Cubic Mn8Fe7Ni from first principles

The starting structure is that of Fe15Co (Pm-3m), with Co replaced by Ni, and the Fe on one of its sites replaced by Mn.

VASP relaxed the atoms and the lattice in PBE, with PBE PAW potentials (Mn_pv, Fe_pv, Ni_pv), a 520 eV cutoff, Gaussian smearing of 0.1 eV and 5×5×5 k-points along the computed cell's own vectors. The spins are collinear and spin–orbit coupling is left out, so no moment has an orbital part. An atom's moment is the part within a sphere round it, so the atoms' moments needn't add up to the cell's. In a test, such moments on V to Ni lay typically 0.2 to 0.4 μB from measured ordered moments.

Computing times, on virtual CPUs of a shared Intel Xeon server
Method | k-points | Work | Runs | Total CPU time
PBE (VASP) | 5×5×5 | 1 cell of 16 atoms, relaxed | 2 | 38 min
A total includes any relaxation, mostly from another method's geometry, and further runs for band edges, spin states, other properties or references, whose cells and meshes can differ.

The PBE formation energy is against the pure elements, each relaxed by the same method, and has no fitted corrections. In a test on known compounds, such values lay typically 0.05 eV per atom from measured enthalpies, and over 0.18 in one case of ten.

The crystal is cubic, Pm-3m (No. 221), with a = 5.649 Å. These and the sites are of the conventional cell, and the computed one has 16 atoms.

Element | Site | Position | Spin moment in PBE (μB)
Mn | 8g | 0.2527, 0.2527, 0.2527 | 2.17
Fe | 1b | 1/2, 1/2, 1/2 | 0.88
Fe | 3c | 0, 1/2, 1/2 | 1.14
Fe | 3d | 0, 0, 1/2 | 1.28
Ni | 1a | 0, 0, 0 | 0.80

Net spin moment of the 16-atom cell: PBE gives 26.24 μB
Formation energy: PBE gives 0.117 eV/atom
Volume: PBE gives 11.26 Å³ per atom

In PBE the state given has parallel spins, and no gap or one of under 0.1 eV. Its spins started with sizes of 4 μB on Mn, 3 μB on Fe and 1.5 μB on Ni. The crystal was relaxed from a start with parallel spins. No other order was tried, so the true one is left open. The relaxation kept the symmetry of the atoms and their starting spins. Any distortions of under 0.02 Å were then averaged out.

As the formation energy is positive, the crystal is unstable against its elements in this method.